Relaxed structures: Pb4Sn3S2Te5

In Pb4Sn3S2Te5, every Pb atom was replaced by Cd or Eu. Each began in the structure of Pb4Sn3S2Te5, and the atoms and the lattice relaxed within its symmetry.

Cd4Sn3S2Te5 (Cm), held on the lattice of Pb4Sn3S2Te5, relaxed in PBEsol (VASP):
{"group": "Cm", "cell": {"a": 19.205, "b": 4.402, "c": 10.783, "beta": 112.23}, "sites": [["Cd", "2a", 0.0885, 0.5, 0.1688], ["Cd", "2a", 0.1883, 0.5, 0.5839], ["Cd", "2a", 0.2741, 0, 0.3216], ["Cd", "2a", 0.3678, 0.5, 0.0713], ["S", "2a", 0.2232, 0.5, 0.1743], ["S", "2a", 0.3077, 0, 0.9258], ["Sn", "2a", 0.1711, 0, 0.9425], ["Sn", "2a", 0.4014, 0, 0.7914], ["Sn", "2a", 0.498, 0.5, 0.498], ["Te", "2a", 0.0039, 0, 0.0088], ["Te", "2a", 0.0974, 0.5, 0.7369], ["Te", "2a", 0.1258, 0, 0.3973], ["Te", "2a", 0.3344, 0.5, 0.5803], ["Te", "2a", 0.4185, 0, 0.299]]}
